Crystal record: CoNiP (P4/nmm)

CoNiP was modelled from CoPdP (P4/nmm) by replacing Pd by Ni.

We optimised the atoms and lattice with plane-wave r2SCAN in our DFT code, keeping the symmetry. For comparison we relaxed it with the hybrid HSE06 (our DFT code) and PBEsol (our DFT code).

Computing times, on virtual CPUs of a shared AMD EPYC server
Method | k-points | One run
r2SCAN (our DFT code) | 10×10×6 | 38 s on 1 CPU
r2SCAN (GPAW) | 10×10×6 | not given
PBEsol (our DFT code) | 10×10×6 | 29 s on 1 CPU
r2SCAN+rVV10 (our DFT code) | 10×10×6 | 23 s on 1 CPU
HSE06 (our DFT code) | 8×8×5 | 64 s on 2 CPUs
RPA@r2SCAN (VASP) | n/a | not given
PBEsol+DMFT (w2dynamics) | 14×14×8 | not given
One run is the wall time to compute the 6-atom cell from scratch, at fixed geometry with those k-points, plus any analysis of its bands, orbitals and charges, which differs between methods. The RPA's time for a cell covers about twenty starts of its program, on the primitive cell and several k-meshes, which count as one run. DMFT's k-points and times are for primitive cells, which can have fewer atoms, and one run covers its bands and all the iterations of its loop.

The properties listed below are for a state with no moment on Co or Ni. The formation energy's elemental references include orthorhombic P. HSE06 tends to make a metal's bands too wide and its moments too large, so a GGA is often nearer to measurement. The density of states is a broadened average over interpolated bands, and can be 20% or more from the value at the Fermi level itself.

Property | Method and value
Formation energy (eV/atom) | r2SCAN gives −0.485, HSE06 gives −0.400, PBEsol gives −0.628
Volume per atom (Å³) | r2SCAN gives 10.95, HSE06 gives 10.78, PBEsol gives 10.81
Bulk modulus (GPa) | HSE06 gives 223, PBEsol gives 227
Density of states at E_F (states/eV per atom) | r2SCAN gives 0.24, HSE06 gives 0.17, PBEsol gives 0.25
Shear modulus (GPa) | HSE06 gives 89, PBEsol gives 81
Debye temperature from elasticity (K) | HSE06 gives 516, PBEsol gives 492

It has no band gap in r2SCAN, and the states at the Fermi level are mainly Ni d and Co d. It has none in HSE06 either. Dynamical mean-field theory (PBEsol+DMFT in w2dynamics; U = 7.3 eV and J = 0.88 eV on Co d; U = 8.5 eV and J = 0.93 eV on Ni d; a static U of 2 eV on P p) describes the paramagnet at 600 K. Such results depend on U and J, and some true Mott insulators stay metals. The paramagnet is a Fermi liquid. It has a mass enhancement of 1.3 and no large unscreened d moment.

A sample of this composition has been made, with a cell that fits P-62m (Blanchard et al., 2009).

At 0 K, r2SCAN finds no imaginary vibration at the zone centre, though the machine-learned potential SevenNet-0 finds it unstable against strain. The RPA's numerical error is about 5 meV per atom in a crystal with a clear gap and 15 in one without, or at times three times that, so it doesn't resolve smaller differences. Its formation energies count from magnetic elements whose own energies can be 0.1 to 0.2 eV per atom off. In RPA@r2SCAN (VASP), at the r2SCAN geometry, this crystal's formation energy from the elements is −0.415 eV/atom.

Tetragonal, P4/nmm (No. 129, origin choice 1), with a = 3.449 Å, c = 5.521 Å
P 2c (0, 1/2, 0.245)
Co 2a (0, 0, 0)
Ni 2c (1/2, 0, 0.369)